Relaxed structures: Pb2CdSn2S5

In Pb2CdSn2S5, every Cd atom was replaced by Zn or Hg. Each began in the structure of Pb2CdSn2S5, and the atoms and the lattice relaxed within its symmetry.

Pb2ZnSn2S5 (R-3m), unstable to distortion according to a learned potential, relaxed in PBEsol:
{"group": "R-3m", "cell": {"a": 4.004, "c": 49.172}, "sites": [["Pb", "6c", 0, 0, 0.2029], ["S", "3b", 0, 0, 0.5], ["S", "6c", 0, 0, 0.0939], ["S", "6c", 0, 0, 0.3076], ["Sn", "6c", 0, 0, 0.3935], ["Zn", "3a", 0, 0, 0]]}

Pb2HgSn2S5 (R-3m), unstable to distortion according to a learned potential, relaxed in PBEsol:
{"group": "R-3m", "cell": {"a": 4.091, "c": 49.123}, "sites": [["Hg", "3a", 0, 0, 0], ["Pb", "6c", 0, 0, 0.2021], ["S", "3b", 0, 0, 0.5], ["S", "6c", 0, 0, 0.0956], ["S", "6c", 0, 0, 0.3032], ["Sn", "6c", 0, 0, 0.3957]]}

Pb2ZnSn2S5 (R-3m), held on the lattice of Pb2CdSn2S5, relaxed in r2SCAN:
{"group": "R-3m", "cell": {"a": 4.114, "c": 50.167}, "sites": [["Pb", "6c", 0, 0, 0.2027], ["S", "3b", 0, 0, 0.5], ["S", "6c", 0, 0, 0.0943], ["S", "6c", 0, 0, 0.3071], ["Sn", "6c", 0, 0, 0.3939], ["Zn", "3a", 0, 0, 0]]}

Pb2ZnSn2S5 (R-3m), held on the lattice of Pb2CdSn2S5, relaxed in PBEsol:
{"group": "R-3m", "cell": {"a": 4.071, "c": 49.453}, "sites": [["Pb", "6c", 0, 0, 0.2028], ["S", "3b", 0, 0, 0.5], ["S", "6c", 0, 0, 0.0941], ["S", "6c", 0, 0, 0.3075], ["Sn", "6c", 0, 0, 0.3937], ["Zn", "3a", 0, 0, 0]]}
